Relaxed structures: ZnCdGeSiO6

In ZnCdGeSiO6, every Zn atom was replaced by Mg or Cu. Each began in the structure of ZnCdGeSiO6, and the atoms and the lattice relaxed within its symmetry.

MgCdGeSiO6 (R3), relaxed in r2SCAN (VASP):
{"group": "R3", "cell": {"a": 4.949, "c": 14.226}, "sites": [["Cd", "3a", 0, 0, 0.6315], ["Ge", "3a", 0, 0, 0.8405], ["Mg", "3a", 0, 0, 0.3609], ["O", "9b", 0.0333, 0.6933, 0.7624], ["O", "9b", 0.081, 0.3577, 0.907], ["Si", "3a", 0, 0, 0.1588]]}

MgCdGeSiO6 (R3), relaxed in PBEsol (VASP):
{"group": "R3", "cell": {"a": 4.958, "c": 14.24}, "sites": [["Cd", "3a", 0, 0, 0.3688], ["Ge", "3a", 0, 0, 0.1595], ["Mg", "3a", 0, 0, 0.6387], ["O", "9b", 0.0062, 0.6388, 0.5712], ["O", "9b", 0.0248, 0.4134, 0.426], ["Si", "3a", 0, 0, 0.8413]]}

CdCuGeSiO6 (R3), spin-polarized, unstable to distortion according to a learned potential, relaxed in PBEsol (VASP):
{"group": "R3", "cell": {"a": 4.948, "c": 14.34}, "sites": [["Cd", "3a", 0, 0, 0.3655], ["Cu", "3a", 0, 0, 0.6375], ["Ge", "3a", 0, 0, 0.1596], ["O", "9b", 0.0066, 0.639, 0.571], ["O", "9b", 0.025, 0.41, 0.428], ["Si", "3a", 0, 0, 0.8403]]}
